Relaxed structures: Sr3CaFe4O12

In Sr3CaFe4O12, one Fe atom in 8 was replaced by Cu, Zn or Ru. All runs used one cell of 40 atoms, in which the atoms and the lattice relaxed.

Sr3CaFe4O12 (P4/mmm), spin-polarized, relaxed in r2SCAN:
{"group": "P4/mmm", "cell": {"a": 5.385, "c": 7.614}, "sites": [["Ca", "1d", 0.5, 0.5, 0.5], ["Fe", "4i", 0, 0.5, 0.2517], ["O", "2e", 0, 0.5, 0.5], ["O", "2f", 0, 0.5, 0], ["O", "8r", 0.2519, 0.2519, 0.2533], ["Sr", "1a", 0, 0, 0], ["Sr", "1b", 0, 0, 0.5], ["Sr", "1c", 0.5, 0.5, 0]]}

Sr3CaFe4O12 (P4/mmm), spin-polarized, relaxed in PBEsol:
{"group": "P4/mmm", "cell": {"a": 5.333, "c": 7.531}, "sites": [["Ca", "1d", 0.5, 0.5, 0.5], ["Fe", "4i", 0, 0.5, 0.2516], ["O", "2e", 0, 0.5, 0.5], ["O", "2f", 0, 0.5, 0], ["O", "8r", 0.2519, 0.2519, 0.2532], ["Sr", "1a", 0, 0, 0], ["Sr", "1b", 0, 0, 0.5], ["Sr", "1c", 0.5, 0.5, 0]]}

Cu substituting for Fe in Sr3CaFe4O12 (P4/mmm), 1 in 8, spin-polarized, relaxed in r2SCAN (doubtful):
{"group": "Fmm2", "cell": {"a": 10.759, "b": 10.775, "c": 15.231}, "sites": [["Ca", "8c", 0, 0.2485, 0.9969], ["Cu", "4a", 0, 0, 0.8753], ["Fe", "4a", 0, 0, 0.1235], ["Fe", "4a", 0, 0, 0.3758], ["Fe", "4a", 0, 0, 0.6245], ["Fe", "8b", 0.25, 0.25, 0.124], ["Fe", "8b", 0.25, 0.25, 0.3757], ["O", "4a", 0, 0, 0.0055], ["O", "4a", 0, 0, 0.2515], ["O", "4a", 0, 0, 0.4991], ["O", "4a", 0, 0, 0.7436], ["O", "8b", 0.25, 0.25, 0.0016], ["O", "8b", 0.25, 0.25, 0.2488], ["O", "16e", 0.1235, 0.1248, 0.3768], ["O", "16e", 0.1243, 0.1263, 0.6215], ["O", "16e", 0.1245, 0.1257, 0.1256], ["O", "16e", 0.1284, 0.1315, 0.8773], ["Sr", "8c", 0, 0.2488, 0.7509], ["Sr", "8d", 0.2484, 0, 0.999], ["Sr", "8d", 0.2486, 0, 0.7513]]}

Cu substituting for Fe in Sr3CaFe4O12 (P4/mmm), 1 in 8, spin-polarized, relaxed in PBEsol:
{"group": "Fmm2", "cell": {"a": 10.665, "b": 10.679, "c": 15.129}, "sites": [["Ca", "8c", 0, 0.2491, 0.9983], ["Cu", "4a", 0, 0, 0.8753], ["Fe", "4a", 0, 0, 0.1245], ["Fe", "4a", 0, 0, 0.3757], ["Fe", "4a", 0, 0, 0.6236], ["Fe", "8b", 0.25, 0.25, 0.1241], ["Fe", "8b", 0.25, 0.25, 0.3757], ["O", "4a", 0, 0, 0.007], ["O", "4a", 0, 0, 0.2518], ["O", "4a", 0, 0, 0.4985], ["O", "4a", 0, 0, 0.7422], ["O", "8b", 0.25, 0.25, 0.001], ["O", "8b", 0.25, 0.25, 0.2493], ["O", "16e", 0.1237, 0.125, 0.3766], ["O", "16e", 0.1242, 0.1264, 0.6214], ["O", "16e", 0.1246, 0.1259, 0.1257], ["O", "16e", 0.1279, 0.131, 0.8772], ["Sr", "8c", 0, 0.249, 0.7504], ["Sr", "8d", 0.2485, 0, 0.9994], ["Sr", "8d", 0.2488, 0, 0.7506]]}

Zn substituting for Fe in Sr3CaFe4O12 (P4/mmm), 1 in 8, spin-polarized, relaxed in r2SCAN:
{"group": "Fmm2", "cell": {"a": 10.769, "b": 10.787, "c": 15.269}, "sites": [["Ca", "8c", 0, 0.25, 0.4983], ["Fe", "4a", 0, 0, 0.1245], ["Fe", "4a", 0, 0, 0.3758], ["Fe", "4a", 0, 0, 0.6236], ["Fe", "8b", 0.25, 0.25, 0.1241], ["Fe", "8b", 0.25, 0.25, 0.376], ["O", "4a", 0, 0, 0.0078], ["O", "4a", 0, 0, 0.2481], ["O", "4a", 0, 0, 0.502], ["O", "4a", 0, 0, 0.7415], ["O", "8b", 0.25, 0.25, 0.0006], ["O", "8b", 0.25, 0.25, 0.2497], ["O", "16e", 0.1233, 0.1246, 0.3768], ["O", "16e", 0.1244, 0.1266, 0.6215], ["O", "16e", 0.1248, 0.1261, 0.1255], ["O", "16e", 0.1305, 0.1333, 0.877], ["Sr", "8c", 0, 0.2493, 0.7505], ["Sr", "8d", 0.2486, 0, 0.9994], ["Sr", "8d", 0.2493, 0, 0.7507], ["Zn", "4a", 0, 0, 0.8753]]}

Zn substituting for Fe in Sr3CaFe4O12 (P4/mmm), 1 in 8, spin-polarized, relaxed in PBEsol:
{"group": "Fmm2", "cell": {"a": 10.697, "b": 10.713, "c": 15.101}, "sites": [["Ca", "8c", 0, 0.2497, 0.4989], ["Fe", "4a", 0, 0, 0.1252], ["Fe", "4a", 0, 0, 0.3757], ["Fe", "4a", 0, 0, 0.623], ["Fe", "8b", 0.25, 0.25, 0.1241], ["Fe", "8b", 0.25, 0.25, 0.3758], ["O", "4a", 0, 0, 0.0078], ["O", "4a", 0, 0, 0.2513], ["O", "4a", 0, 0, 0.4989], ["O", "4a", 0, 0, 0.7416], ["O", "8b", 0.25, 0.25, 0.0014], ["O", "8b", 0.25, 0.25, 0.2489], ["O", "16e", 0.1233, 0.1245, 0.3767], ["O", "16e", 0.124, 0.1262, 0.6212], ["O", "16e", 0.1245, 0.1257, 0.1259], ["O", "16e", 0.1303, 0.1333, 0.8771], ["Sr", "8c", 0, 0.2494, 0.7502], ["Sr", "8d", 0.2487, 0, 0.9997], ["Sr", "8d", 0.2494, 0, 0.7503], ["Zn", "4a", 0, 0, 0.8751]]}

Ru substituting for Fe in Sr3CaFe4O12 (P4/mmm), 1 in 8, spin-polarized, relaxed in r2SCAN:
{"group": "Fmm2", "cell": {"a": 10.863, "b": 10.867, "c": 15.316}, "sites": [["Ca", "8c", 0, 0.2439, 0.5032], ["Fe", "4a", 0, 0, 0.1262], ["Fe", "4a", 0, 0, 0.3759], ["Fe", "4a", 0, 0, 0.6226], ["Fe", "8b", 0.25, 0.25, 0.1241], ["Fe", "8b", 0.25, 0.25, 0.3758], ["O", "4a", 0, 0, 0.0013], ["O", "4a", 0, 0, 0.2502], ["O", "4a", 0, 0, 0.4998], ["O", "4a", 0, 0, 0.7486], ["O", "8b", 0.25, 0.25, 0.0016], ["O", "8b", 0.25, 0.25, 0.248], ["O", "16e", 0.1213, 0.123, 0.3767], ["O", "16e", 0.1248, 0.1262, 0.8761], ["O", "16e", 0.1252, 0.1276, 0.6225], ["O", "16e", 0.1259, 0.1275, 0.1239], ["Ru", "4a", 0, 0, 0.8758], ["Sr", "8c", 0, 0.2478, 0.2489], ["Sr", "8d", 0.2478, 0, 0.2486], ["Sr", "8d", 0.2486, 0, 0.5011]]}

Ru substituting for Fe in Sr3CaFe4O12 (P4/mmm), 1 in 8, spin-polarized, relaxed in PBEsol (doubtful):
{"group": "Fmm2", "cell": {"a": 10.723, "b": 10.724, "c": 15.166}, "sites": [["Ca", "8c", 0, 0.24, 0.5065], ["Fe", "4a", 0, 0, 0.1252], ["Fe", "4a", 0, 0, 0.3758], ["Fe", "4a", 0, 0, 0.6237], ["Fe", "8b", 0.25, 0.25, 0.1242], ["Fe", "8b", 0.25, 0.25, 0.3759], ["O", "4a", 0, 0, 0.0007], ["O", "4a", 0, 0, 0.2473], ["O", "4a", 0, 0, 0.5023], ["O", "4a", 0, 0, 0.7493], ["O", "8b", 0.25, 0.25, 0.0009], ["O", "8b", 0.25, 0.25, 0.2485], ["O", "16e", 0.1231, 0.1249, 0.3766], ["O", "16e", 0.1238, 0.1261, 0.6235], ["O", "16e", 0.1241, 0.1262, 0.1226], ["O", "16e", 0.1262, 0.1267, 0.8753], ["Ru", "4a", 0, 0, 0.8762], ["Sr", "8c", 0, 0.2462, 0.2481], ["Sr", "8d", 0.2461, 0, 0.2474], ["Sr", "8d", 0.2467, 0, 0.5021]]}
